Computed properties of Zr8Ir5RhNi2 (Cm)

This crystal was built from Zr4Rh3Co (Pm) by replacing 83.3% of the Rh by Ir in an ordered pattern, then replacing Co by Ni.

The DFT code relaxed the cell in PBEsol, with the DFT code's soft PAW datasets, plane waves to 420 eV, Gaussian smearing of 0.1 eV. That geometry also served for the hybrid HSE06. A copy was also relaxed with the machine-learned potential PET-OMat-S.

Computing times, on virtual CPUs of a shared AMD EPYC server
Method | k-points | One run
PBEsol | 5×5×5 | 2.8 min on 1 CPU
r2SCAN | 5×5×5 | 90 s on 2 CPUs
HSE06 | 5×5×5 | 1.8 min on 12 CPUs
HISS | 5×5×5 | 2.7 min on 12 CPUs
PET-OMat-S | n/a | under 1 s on 1 CPU
One run is the wall time to compute the 16-atom cell from scratch, at fixed geometry with those k-points, plus any analysis of its bands, orbitals and charges, which differs between methods.

The properties listed below are for a state with no moment on Ni. HSE06 tends to make a metal's bands too wide and its moments too large, so a GGA is often nearer to measurement. The density of states is a broadened average over interpolated bands, and can be 20% or more from the value at the Fermi level itself.

Property | PBEsol | HSE06 | PET-OMat-S
Formation energy (eV/atom) | −0.758 | n/a | −0.794
Volume per atom (Å³) | 17.54 | n/a | 18.20
Bulk modulus (GPa) | n/a | n/a | 160
Density of states within 0.4 eV of E_F (states/eV per atom) | 0.71 | 0.55 | n/a

It has no band gap in PBEsol. It has none in HSE06 or HISS either.

At 0 K, PET-OMat-S finds no imaginary vibration at the zone centre.

The crystal is monoclinic (Cm). Its primitive cell in fractional coordinates:
a, b, c = 6.846, 6.846, 7.493 Å; α, β, γ = 112.02°, 111.01°, 101.37°
Ni 0.8227 0.3014 0.1237
Ni 0.3223 0.801 0.1237
Zr 0.0007 0.0006 0.0011
Zr 0.5005 0.5004 0.0011
Zr 0.8633 0.6325 0.4924
Zr 0.3599 0.1291 0.4924
Zr 0.9265 0.418 0.8445
Zr 0.4265 0.9181 0.8446
Zr 0.7836 0.0628 0.3463
Zr 0.2838 0.5608 0.3446
Ir 0.1658 0.4605 0.624
Ir 0.6635 0.9582 0.624
Ir 0.1297 0.0952 0.7249
Ir 0.463 0.2496 0.2127
Ir 0.9604 0.7484 0.2088
Rh 0.63 0.5919 0.7219